Relaxed structures: Cd5Zn2SSe6

The amount of Li in Cd5Zn2SSe6 was varied, by putting it in place of one Cd atom (site 5 of 5) in cells of 42 and 14 atoms. In each cell the atoms and the lattice relaxed.

Cd5Zn2SSe6 (R3m), relaxed in r2SCAN+D4 (VASP):
{"group": "R3m", "cell": {"a": 4.194, "c": 72.614}, "sites": [["Cd", "3a", 0, 0, 0.0026], ["Cd", "3a", 0, 0, 0.2859], ["Cd", "3a", 0, 0, 0.4295], ["Cd", "3a", 0, 0, 0.5691], ["Cd", "3a", 0, 0, 0.8563], ["S", "3a", 0, 0, 0.8911], ["Se", "3a", 0, 0, 0.0391], ["Se", "3a", 0, 0, 0.176], ["Se", "3a", 0, 0, 0.3221], ["Se", "3a", 0, 0, 0.4659], ["Se", "3a", 0, 0, 0.6054], ["Se", "3a", 0, 0, 0.7491], ["Zn", "3a", 0, 0, 0.1424], ["Zn", "3a", 0, 0, 0.7155]]}

Li substituting for Cd (site 5 of 5) in Cd5Zn2SSe6 (R3m), 6.67% Li, relaxed in PBEsol (our DFT code):
42
Lattice="-6.2232 0.0013 -3.5946 6.2232 0.0013 -3.5946 0 -24.0287 -2.3877" pbc="T T T"
Zn -0.004 -20.426 -7.179
Se 0.109 -18.027 -7.246
Cd 0.007 -10.378 -7.189
S 0.001 -7.86 -7.187
Cd -2.071 -23.793 -5.984
Cd 2.074 -23.793 -5.978
Se -2.071 -21.187 -5.985
Se 2.074 -21.187 -5.979
Zn -2.105 -13.832 -5.969
Zn 2.074 -13.832 -6.022
Se -2.068 -11.371 -5.991
Se 2.074 -11.37 -5.979
Cd -2.073 -3.406 -5.989
Cd 2.074 -3.396 -5.988
Se -2.074 -0.797 -5.991
Se 2.074 -0.788 -5.99
Cd 0 -17.177 -4.787
Cd 4.149 -17.177 -4.787
Li -4.149 -17.025 -4.787
Se -4.149 -14.539 -4.788
Se 0 -14.517 -4.789
Se 4.149 -14.517 -4.789
Cd -4.149 -7.042 -4.789
Cd 0.001 -7.048 -4.79
Cd 4.148 -7.048 -4.79
Se -4.149 -4.414 -4.788
Se 0.002 -4.418 -4.791
Se 4.147 -4.418 -4.791
Se -2.183 -18.028 -3.652
Zn -2.071 -20.427 -3.585
Zn 2.074 -20.427 -3.591
Cd -2.081 -10.379 -3.595
Cd 2.074 -10.379 -3.583
S -2.075 -7.861 -3.592
S 2.074 -7.861 -3.59
Se 2.074 -18.028 -3.463
Cd -0.003 -23.795 -2.389
Se -0.003 -21.188 -2.39
Zn 0.031 -13.834 -2.375
Se -0.007 -11.372 -2.396
Cd -0.001 -3.407 -2.395
Se 0 -0.799 -2.396

Li substituting for Cd (site 5 of 5) in Cd5Zn2SSe6 (R3m), 20% Li, spin-polarized, relaxed in PBEsol (our DFT code):
14
Lattice="-2.0499 0 -3.5506 -4.0999 0 0 2.0499 24.3376 -1.1835" pbc="T T T"
Cd -2.05 0.267 -3.551
Se -2.05 2.854 -3.551
Zn -2.05 10.307 -3.551
Se -2.05 12.792 -3.551
Cd -2.05 20.909 -3.551
Se -2.05 23.507 -3.551
Li -4.1 7.061 -2.367
Se -4.1 9.594 -2.367
Cd 0 17.213 -2.367
Se 0 19.841 -2.367
Zn -2.05 3.69 -1.184
Se -2.05 6.045 -1.184
Cd -2.05 13.841 -1.184
S -2.05 16.357 -1.184
